Computed properties of Ta3W2C5 (Immm)

This crystal was modelled from Ta3Mo2C5 (Immm; itself made from TaC by substitution) by replacing Mo by W.

Method
We optimised the atoms and lattice with plane-wave PBE in our DFT code, keeping the symmetry. For comparison we relaxed it with the machine-learned potential PET-MAD-S 1.6 and PBEsol (VASP).

Computing times, on virtual CPUs of a shared Intel Xeon (Granite Rapids) server
Method | k-points | One run
PBE (our DFT code) | 9×9×9 | 75 s on 1 CPU
PBEsol (VASP) | 9×9×9 | not given
r2SCAN (our DFT code) | 9×9×9 | 4.3 min on 1 CPU
PET-MAD-S 1.6 | n/a | under 1 s on 1 CPU
One run is the wall time to compute the 10-atom cell from scratch, at fixed geometry with those k-points, plus any analysis of its bands, orbitals and charges, which differs between methods.

A machine-learned potential finds that this structure, once disturbed, distorts and gains at least 8 meV per atom. The density of states is a broadened average over interpolated bands, and can be 20% or more from the value at the Fermi level itself. The formation energy's elemental references include diamond-cubic C.

Structure
Orthorhombic, Immm (No. 71), with a = 3.127 Å, b = 4.434 Å, c = 15.735 Å
C 4j (1/2, 0, 0.1999), 4j (0, 1/2, 0.0997), 2b (1/2, 0, 0)
W 4i (0, 0, 0.1015)
Ta 4i (0, 0, 0.3009), 2c (0, 0, 1/2)

Stability
At 0 K, PBE finds no imaginary vibration at the zone centre, though PET-MAD-S 1.6 finds it unstable, with imaginary vibration at the zone centre (down to 91i cm⁻¹).

Properties
Property | PBE | PET-MAD-S 1.6 | PBEsol
Formation energy (eV/atom) | −0.310 | −0.346 | −0.323
Volume per atom (Å³) | 10.91 | 10.77 | 10.67
Bulk modulus (GPa) | 340 | n/a | n/a
Density of states within 0.4 eV of E_F (states/eV per atom) | 0.40 | n/a | 0.39
Shear modulus (GPa) | 201 | n/a | n/a

It has no band gap in PBE, and the states at the Fermi level are mainly W d and Ta d.

Experiment
A sample of this composition has been made, with a cell that fits Fm-3m (Demirskyi et al., 2023).